Relaxed structures: Ti2WNi

One point defect at a time was put into Ti2WNi: Ti vacancy; Ti-on-Ni antisite; Ni-on-W antisite. The perfect cell has 32 atoms. Its lattice was held, and the atoms relaxed.

Ti2WNi (Fm-3m), relaxed in r2SCAN+rVV10:
{"group": "Fm-3m", "cell": {"a": 6.128}, "sites": [["Ni", "4b", 0, 0, 0.5], ["Ti", "8c", 0.25, 0.25, 0.25], ["W", "4a", 0, 0, 0]]}

A neutral Ti vacancy in Ti2WNi (Fm-3m), 32-atom cell, relaxed in r2SCAN:
{"group": "F-43m", "cell": {"a": 12.292}, "sites": [["Ni", "16e", 0.1261, 0.1261, 0.8739], ["Ni", "16e", 0.1262, 0.1262, 0.3738], ["Ti", "4b", 0, 0, 0.5], ["Ti", "4c", 0.25, 0.25, 0.25], ["Ti", "4d", 0.25, 0.25, 0.75], ["Ti", "24f", 0, 0, 0.2511], ["Ti", "24g", 0.0022, 0.25, 0.25], ["W", "16e", 0.1178, 0.1178, 0.1178], ["W", "16e", 0.1244, 0.1244, 0.6244]]}

A neutral Ti vacancy in Ti2WNi (Fm-3m), 32-atom cell, relaxed in PBEsol:
{"group": "F-43m", "cell": {"a": 12.206}, "sites": [["Ni", "16e", 0.1256, 0.1256, 0.8744], ["Ni", "16e", 0.1263, 0.1263, 0.3737], ["Ti", "4b", 0, 0, 0.5], ["Ti", "4c", 0.25, 0.25, 0.25], ["Ti", "4d", 0.25, 0.25, 0.75], ["Ti", "24f", 0, 0, 0.2512], ["Ti", "24g", 0.0021, 0.25, 0.25], ["W", "16e", 0.1179, 0.1179, 0.1179], ["W", "16e", 0.1244, 0.1244, 0.6244]]}

A neutral Ti vacancy in Ti2WNi (Fm-3m), 32-atom cell, relaxed in r2SCAN+rVV10:
{"group": "F-43m", "cell": {"a": 12.256}, "sites": [["Ni", "16e", 0.1261, 0.1261, 0.8739], ["Ni", "16e", 0.1264, 0.1264, 0.3736], ["Ti", "4b", 0, 0, 0.5], ["Ti", "4c", 0.25, 0.25, 0.25], ["Ti", "4d", 0.25, 0.25, 0.75], ["Ti", "24f", 0, 0, 0.2513], ["Ti", "24g", 0.0021, 0.25, 0.25], ["W", "16e", 0.1172, 0.1172, 0.1172], ["W", "16e", 0.1244, 0.1244, 0.6244]]}

A neutral Ti-on-Ni antisite in Ti2WNi (Fm-3m), 32-atom cell, relaxed in r2SCAN:
{"group": "Fm-3m", "cell": {"a": 12.292}, "sites": [["Ni", "4a", 0, 0, 0], ["Ni", "24d", 0, 0.25, 0.25], ["Ti", "4b", 0, 0, 0.5], ["Ti", "32f", 0.1246, 0.1246, 0.1246], ["Ti", "32f", 0.128, 0.128, 0.372], ["W", "8c", 0.25, 0.25, 0.25], ["W", "24e", 0, 0, 0.2528]]}

A neutral Ti-on-Ni antisite in Ti2WNi (Fm-3m), 32-atom cell, relaxed in PBEsol:
{"group": "Fm-3m", "cell": {"a": 12.206}, "sites": [["Ni", "4a", 0, 0, 0], ["Ni", "24d", 0, 0.25, 0.25], ["Ti", "4b", 0, 0, 0.5], ["Ti", "32f", 0.1245, 0.1245, 0.1245], ["Ti", "32f", 0.1279, 0.1279, 0.3721], ["W", "8c", 0.25, 0.25, 0.25], ["W", "24e", 0, 0, 0.2526]]}

A neutral Ti-on-Ni antisite in Ti2WNi (Fm-3m), 32-atom cell, relaxed in r2SCAN+rVV10:
{"group": "Fm-3m", "cell": {"a": 12.256}, "sites": [["Ni", "4a", 0, 0, 0], ["Ni", "24d", 0, 0.25, 0.25], ["Ti", "4b", 0, 0, 0.5], ["Ti", "32f", 0.1246, 0.1246, 0.1246], ["Ti", "32f", 0.128, 0.128, 0.372], ["W", "8c", 0.25, 0.25, 0.25], ["W", "24e", 0, 0, 0.2528]]}

A neutral Ni-on-W antisite in Ti2WNi (Fm-3m), 32-atom cell, relaxed in r2SCAN:
{"group": "Fm-3m", "cell": {"a": 12.292}, "sites": [["Ni", "4a", 0, 0, 0], ["Ni", "8c", 0.25, 0.25, 0.25], ["Ni", "24e", 0, 0, 0.2502], ["Ti", "32f", 0.124, 0.124, 0.124], ["Ti", "32f", 0.1251, 0.1251, 0.3749], ["W", "4b", 0, 0, 0.5], ["W", "24d", 0, 0.25, 0.25]]}

A neutral Ni-on-W antisite in Ti2WNi (Fm-3m), 32-atom cell, relaxed in PBEsol:
{"group": "Fm-3m", "cell": {"a": 12.206}, "sites": [["Ni", "4a", 0, 0, 0], ["Ni", "8c", 0.25, 0.25, 0.25], ["Ni", "24e", 0, 0, 0.2502], ["Ti", "32f", 0.1241, 0.1241, 0.1241], ["Ti", "32f", 0.1252, 0.1252, 0.3748], ["W", "4b", 0, 0, 0.5], ["W", "24d", 0, 0.25, 0.25]]}

A neutral Ni-on-W antisite in Ti2WNi (Fm-3m), 32-atom cell, relaxed in r2SCAN+rVV10:
{"group": "Fm-3m", "cell": {"a": 12.256}, "sites": [["Ni", "4a", 0, 0, 0], ["Ni", "8c", 0.25, 0.25, 0.25], ["Ni", "24e", 0, 0, 0.2502], ["Ti", "32f", 0.124, 0.124, 0.124], ["Ti", "32f", 0.1252, 0.1252, 0.3748], ["W", "4b", 0, 0, 0.5], ["W", "24d", 0, 0.25, 0.25]]}
